Relaxed structures: W2Mo

A uniaxial stress strained W2Mo along [100]. Positive strain is tensile. The atoms and the rest of the lattice relaxed, so that the only stress is the imposed one.

W2Mo (Fmmm), -3% uniaxial strain along [100], relaxed in PBE (VASP):
{"group": "Fmmm", "cell": {"a": 3.081, "b": 4.543, "c": 13.576}, "sites": [["Mo", "4a", 0, 0, 0], ["W", "8i", 0, 0, 0.3337]]}

W2Mo (Fmmm), -1.5% uniaxial strain along [100], relaxed in PBE (VASP):
{"group": "Fmmm", "cell": {"a": 3.129, "b": 4.525, "c": 13.513}, "sites": [["Mo", "4a", 0, 0, 0], ["W", "8i", 0, 0, 0.3337]]}

W2Mo (Fmmm), +1.5% uniaxial strain along [100], relaxed in PBE (VASP):
{"group": "Fmmm", "cell": {"a": 3.224, "b": 4.487, "c": 13.402}, "sites": [["Mo", "4a", 0, 0, 0], ["W", "8i", 0, 0, 0.3336]]}

W2Mo (Fmmm), +3% uniaxial strain along [100], relaxed in PBE (VASP):
{"group": "Fmmm", "cell": {"a": 3.272, "b": 4.466, "c": 13.353}, "sites": [["Mo", "4a", 0, 0, 0], ["W", "8i", 0, 0, 0.3336]]}

W2Mo (Fmmm), +3% uniaxial strain along [100], other dimensions held, relaxed in PBE (VASP):
{"group": "Fmmm", "cell": {"a": 3.272, "b": 4.507, "c": 13.454}, "sites": [["Mo", "4a", 0, 0, 0], ["W", "8i", 0, 0, 0.3335]]}
